Relaxed structures: CoPt3Ni3

In CoPt3Ni3, a fraction x of the Co atoms was replaced by Fe. Every composition used one cell of 14 atoms with 2 of these sites, and the atoms and the lattice relaxed.

CoPt3Ni3 (Cm), spin-polarized, relaxed in r2SCAN:
{"group": "Cm", "cell": {"a": 4.608, "b": 2.665, "c": 14.916, "beta": 95.97}, "sites": [["Co", "2a", 0.3615, 0.5, 0.5838], ["Ni", "2a", 0.0007, 0, 0.0033], ["Ni", "2a", 0.071, 0.5, 0.7119], ["Ni", "2a", 0.2096, 0.5, 0.1299], ["Pt", "2a", 0.1477, 0, 0.4405], ["Pt", "2a", 0.2857, 0, 0.8579], ["Pt", "2a", 0.4238, 0, 0.2727]]}

CoPt3Ni3 (Cm), spin-polarized, relaxed in PBEsol:
{"group": "Cm", "cell": {"a": 4.586, "b": 2.651, "c": 14.756, "beta": 96.01}, "sites": [["Co", "2a", 0.1389, 0, 0.4165], ["Ni", "2a", 0.29, 0, 0.87], ["Ni", "2a", 0.4294, 0, 0.2885], ["Ni", "2a", 0.4988, 0.5, 0.9969], ["Pt", "2a", 0.0759, 0.5, 0.7261], ["Pt", "2a", 0.2139, 0.5, 0.1421], ["Pt", "2a", 0.3531, 0.5, 0.56]]}

FePt3Ni3 (Cm), spin-polarized, relaxed in r2SCAN:
{"group": "Cm", "cell": {"a": 4.634, "b": 2.679, "c": 14.93, "beta": 96.01}, "sites": [["Fe", "2a", 0.3619, 0.5, 0.5838], ["Ni", "2a", 0.0006, 0, 0.0036], ["Ni", "2a", 0.0712, 0.5, 0.7127], ["Ni", "2a", 0.2094, 0.5, 0.1297], ["Pt", "2a", 0.1476, 0, 0.4396], ["Pt", "2a", 0.2859, 0, 0.8589], ["Pt", "2a", 0.4234, 0, 0.2717]]}

FePt3Ni3 (Cm), spin-polarized, relaxed in PBEsol:
{"group": "Cm", "cell": {"a": 4.6, "b": 2.661, "c": 14.793, "beta": 96.04}, "sites": [["Fe", "2a", 0.1388, 0, 0.4167], ["Ni", "2a", 0.2902, 0, 0.8706], ["Ni", "2a", 0.4293, 0, 0.2873], ["Ni", "2a", 0.4986, 0.5, 0.9964], ["Pt", "2a", 0.0762, 0.5, 0.7272], ["Pt", "2a", 0.2136, 0.5, 0.1409], ["Pt", "2a", 0.3533, 0.5, 0.5609]]}
